Computed properties of TaMo2Se6 (Cm)

The starting structure is that of MoSe2 (R3m), with 1/3 of the Mo replaced by Ta in one ordered arrangement.

How was it computed?
We optimised the atoms and lattice with plane-wave r2SCAN+D3(BJ) in VASP, keeping the symmetry. For comparison we relaxed it with rev-vdW-DF2 (VASP).

Computing times, on virtual CPUs of a shared AMD EPYC server
Method | k-points | One run
r2SCAN+D3(BJ) (VASP) | 10×5×10 | not given
r2SCAN+D3(BJ) (GPAW) | 10×5×10 | 12 min on 8 CPUs
rev-vdW-DF2 (VASP) | 10×5×10 | not given
revTPSS (VASP) | 10×5×10 | not given
OFR2 (VASP) | 10×5×10 | not given
One run is the wall time to compute the 9-atom cell from scratch, at fixed geometry with those k-points, plus any analysis of its bands, orbitals and charges, which differs between methods.

The density of states is a broadened average over interpolated bands, and can be 20% or more from the value at the Fermi level itself.

Where are the atoms?
The crystal is monoclinic (Cm). Its primitive cell in extended XYZ format, in Å:
9
Lattice="0.6361 -3.304 0 -1.9233 -0.3703 -6.3678 8.2682 3.3051 -0.0041" pbc="T T T"
Se 1.901 0.366 -1.641
Se -0.022 -0.004 -4.735
Se 5.057 -0.74 -1.639
Se 3.137 -1.109 -4.736
Se 7.664 1.476 -1.672
Se 5.742 1.105 -4.704
Mo 3.777 0.727 -0.004
Mo 1.297 -1.464 -0.004
Ta 7.019 -0.362 -0.008

What does the calculation predict?
Property | Method and value
Formation energy (eV/atom) | r2SCAN+D3(BJ) gives −0.805, rev-vdW-DF2 gives −0.721
Volume per atom (Å³) | r2SCAN+D3(BJ) gives 20.82, rev-vdW-DF2 gives 20.78
Density of states at E_F (states/eV per atom) | r2SCAN+D3(BJ) gives 0.36, rev-vdW-DF2 gives 0.42

It has no band gap in r2SCAN+D3(BJ), and the states at the Fermi level are mainly Mo d and Ta d.